Computed properties of NiCuAl2 (Cmme)

NiCuAl2 was derived from IrCuAl2 (Cmme) by replacing Ir by Ni.

We optimised the atoms and lattice with plane-wave r2SCAN in our DFT code, keeping the symmetry. For comparison we relaxed it with the hybrid HSE06 (our DFT code), PBEsol (our DFT code) and the machine-learned potential PET-OMat-S.

Computing times, on virtual CPUs of a shared Intel Xeon server
Method | k-points | One run
r2SCAN (our DFT code) | 8×8×7 | 2.2 min on 1 CPU
r2SCAN (VASP) | 8×8×7 | not given
PBEsol (our DFT code) | 8×8×7 | 99 s on 1 CPU
r2SCAN+rVV10 (our DFT code) | 8×8×7 | 95 s on 1 CPU
HSEsol+SOC (our DFT code) | 7×7×6 | 8.2 min on 16 CPUs
HSE06 (our DFT code) | 7×7×6 | 3.6 min on 4 CPUs
PET-OMat-S | n/a | 1 s on 1 CPU
One run is the wall time to compute the 8-atom cell from scratch, at fixed geometry with those k-points, plus any analysis of its bands, orbitals and charges, which differs between methods.

The properties listed below are for a state with no moment on Ni. HSE06 tends to make a metal's bands too wide and its moments too large, so a GGA is often nearer to measurement. The density of states is a broadened average over interpolated bands, and can be 20% or more from the value at the Fermi level itself.

data_NiCuAl2
_symmetry_space_group_name_H-M 'Cmme'
_symmetry_Int_Tables_number 67
_cell_length_a 5.206
_cell_length_b 7.517
_cell_length_c 5.088
_cell_angle_alpha 90
_cell_angle_beta 90
_cell_angle_gamma 90
loop_
_atom_site_label
_atom_site_fract_x
_atom_site_fract_y
_atom_site_fract_z
Al1 0.25 0 0.5
Al2 0 0.25 0.2022
Cu1 0.25 0 0
Ni1 0 0.25 0.7134

At 0 K, PBEsol finds no imaginary vibration at the zone centre.

Formation energy (eV/atom): r2SCAN gives −0.388, HSE06 gives −0.401, PBEsol gives −0.384, PET-OMat-S gives −0.386
Volume per atom (Å³): r2SCAN gives 12.45, HSE06 gives 12.60, PBEsol gives 12.42, PET-OMat-S gives 12.76
Bulk modulus (GPa): PBEsol gives 149, PET-OMat-S gives 133
Density of states at E_F (states/eV per atom): r2SCAN gives 0.29, HSE06 gives 0.23, PBEsol gives 0.31
Highest phonon at Γ (cm⁻¹): HSE06 gives 434, PBEsol gives 444, PET-OMat-S gives 444

It has no band gap in r2SCAN. It has none in HSEsol+SOC or HSE06 either.